Relaxed structures: Nb3Sn

In Nb3Sn, one Sn atom in 8 was replaced by Be or Ca. All runs used one cell of 32 atoms, in which the atoms and the lattice relaxed.

Be substituting for Sn in Nb3Sn (Pm-3n), 1 in 8, relaxed in r2SCAN:
{"group": "Im-3", "cell": {"a": 10.553}, "sites": [["Be", "2a", 0, 0, 0], ["Nb", "24g", 0, 0.1202, 0.2399], ["Nb", "24g", 0, 0.3751, 0.2514], ["Sn", "6b", 0, 0, 0.5], ["Sn", "8c", 0.25, 0.25, 0.25]]}

Be substituting for Sn in Nb3Sn (Pm-3n), 1 in 8, relaxed in PBEsol:
{"group": "Im-3", "cell": {"a": 10.464}, "sites": [["Be", "2a", 0, 0, 0], ["Nb", "24g", 0, 0.1206, 0.2398], ["Nb", "24g", 0, 0.3756, 0.2511], ["Sn", "6b", 0, 0, 0.5], ["Sn", "8c", 0.25, 0.25, 0.25]]}

Be substituting for Sn in Nb3Sn (Pm-3n), 1 in 8, relaxed in HSE06:
{"group": "Im-3", "cell": {"a": 10.508}, "sites": [["Be", "2a", 0, 0, 0], ["Nb", "24g", 0, 0.1191, 0.239], ["Nb", "24g", 0, 0.3747, 0.2526], ["Sn", "6b", 0, 0, 0.5], ["Sn", "8c", 0.25, 0.25, 0.25]]}

Be substituting for Sn in Nb3Sn (Pm-3n), 1 in 8, relaxed in HISS:
{"group": "Im-3", "cell": {"a": 10.497}, "sites": [["Be", "2a", 0, 0, 0], ["Nb", "24g", 0, 0.1194, 0.2398], ["Nb", "24g", 0, 0.3736, 0.2525], ["Sn", "6b", 0, 0, 0.5], ["Sn", "8c", 0.25, 0.25, 0.25]]}

Ca substituting for Sn in Nb3Sn (Pm-3n), 1 in 8, relaxed in r2SCAN:
{"group": "Im-3", "cell": {"a": 10.639}, "sites": [["Ca", "2a", 0, 0, 0], ["Nb", "24g", 0, 0.1251, 0.2573], ["Nb", "24g", 0, 0.3756, 0.2494], ["Sn", "6b", 0, 0, 0.5], ["Sn", "8c", 0.25, 0.25, 0.25]]}

Ca substituting for Sn in Nb3Sn (Pm-3n), 1 in 8, relaxed in PBEsol:
{"group": "Im-3", "cell": {"a": 10.543}, "sites": [["Ca", "2a", 0, 0, 0], ["Nb", "24g", 0, 0.1251, 0.2566], ["Nb", "24g", 0, 0.3753, 0.2494], ["Sn", "6b", 0, 0, 0.5], ["Sn", "8c", 0.25, 0.25, 0.25]]}

Ca substituting for Sn in Nb3Sn (Pm-3n), 1 in 8, relaxed in HSE06:
{"group": "Im-3", "cell": {"a": 10.599}, "sites": [["Ca", "2a", 0, 0, 0], ["Nb", "24g", 0, 0.1249, 0.2586], ["Nb", "24g", 0, 0.3753, 0.2489], ["Sn", "6b", 0, 0, 0.5], ["Sn", "8c", 0.25, 0.25, 0.25]]}

Ca substituting for Sn in Nb3Sn (Pm-3n), 1 in 8, relaxed in HISS:
{"group": "Im-3", "cell": {"a": 10.59}, "sites": [["Ca", "2a", 0, 0, 0], ["Nb", "24g", 0, 0.1253, 0.2591], ["Nb", "24g", 0, 0.3751, 0.2487], ["Sn", "6b", 0, 0, 0.5], ["Sn", "8c", 0.25, 0.25, 0.25]]}
